Relaxed structures: CdGePSb

The P and Sb atoms of CdGePSb were arranged in different patterns on the sites that they share. All patterns used one cell of 16 atoms with 8 of these sites, and the atoms and the lattice relaxed.

CdGePSb (C2), relaxed in r2SCAN (VASP):
{"group": "C2", "cell": {"a": 8.578, "b": 11.63, "c": 5.967, "beta": 134.04}, "sites": [["Cd", "2a", 0, 0.3545, 0], ["Cd", "2b", 0, 0.1455, 0.5], ["Ge", "2a", 0, 0.8639, 0], ["Ge", "2b", 0, 0.6361, 0.5], ["P", "4c", 0.2097, 0.75, 0.4597], ["Sb", "4c", 0.25, 0.5, 0.987]]}

CdGePSb (C2), relaxed in PBEsol (Quantum ESPRESSO):
{"group": "C2", "cell": {"a": 8.495, "b": 11.632, "c": 5.898, "beta": 133.93}, "sites": [["Cd", "2a", 0, 0.3526, 0], ["Cd", "2b", 0, 0.1475, 0.5], ["Ge", "2a", 0, 0.8648, 0], ["Ge", "2b", 0, 0.6351, 0.5], ["P", "4c", 0.2124, 0.75, 0.4624], ["Sb", "4c", 0.25, 0, 0.0084]]}

CdGePSb (Cc), P1 order with 67% unlike pairs, relaxed in r2SCAN (VASP):
{"group": "Cc", "cell": {"a": 8.619, "b": 8.624, "c": 7.064, "beta": 125.68}, "sites": [["Cd", "4a", 0.271, 0.354, 0.2502], ["Ge", "4a", 0.2333, 0.1089, 0.7499], ["P", "4a", 0.1357, 0.108, 0.9997], ["Sb", "4a", 0.11, 0.3656, 0.5003]]}

CdGePSb (Cc), P1 order with 67% unlike pairs, relaxed in PBEsol (Quantum ESPRESSO):
{"group": "Cc", "cell": {"a": 8.551, "b": 8.556, "c": 7.031, "beta": 125.59}, "sites": [["Cd", "4a", 0.2716, 0.3528, 0.2507], ["Ge", "4a", 0.233, 0.1092, 0.7494], ["P", "4a", 0.1341, 0.1094, 0.9994], ["Sb", "4a", 0.1114, 0.3675, 0.5005]]}

CdGePSb (P1), P1 order with 58% unlike pairs, relaxed in PBEsol (Quantum ESPRESSO):
16
Lattice="-3.0114 3.0302 -5.7652 3.0785 -2.9543 -5.7589 -6.0939 -5.989 0.0733" pbc="T T T"
Ge -3.19 -4.438 -10.065
Cd 0.153 -1.307 -9.906
P -4.371 -3.007 -8.563
P -1.688 0.067 -8.615
Ge -3.019 -1.463 -7.337
Cd -6.212 -4.32 -7.191
Sb -1.486 -2.891 -5.768
Sb -4.599 -6.089 -5.728
P -7.656 -2.836 -5.663
Sb -4.548 -0.042 -5.715
Cd -2.895 -4.632 -4.193
Ge 0.014 -1.484 -4.165
P -1.232 0.071 -2.912
Sb -4.675 -2.994 -2.846
Cd -2.844 -1.313 -1.61
Ge -6.058 -4.644 -1.336

CdGePSb (Pc), P1 order with 50% unlike pairs, relaxed in PBEsol (Quantum ESPRESSO):
{"group": "Pc", "cell": {"a": 7.209, "b": 8.531, "c": 7.16, "beta": 106.74}, "sites": [["Cd", "2a", 0.2168, 0.3756, 0.4836], ["Cd", "2a", 0.7889, 0.1351, 0.5145], ["Ge", "2a", 0.232, 0.1229, 0.9984], ["Ge", "2a", 0.7671, 0.3654, 0.005], ["P", "2a", 0.1075, 0.3582, 0.1047], ["P", "2a", 0.1481, 0.1101, 0.6446], ["Sb", "2a", 0.614, 0.1223, 0.12], ["Sb", "2a", 0.6256, 0.3897, 0.6292]]}
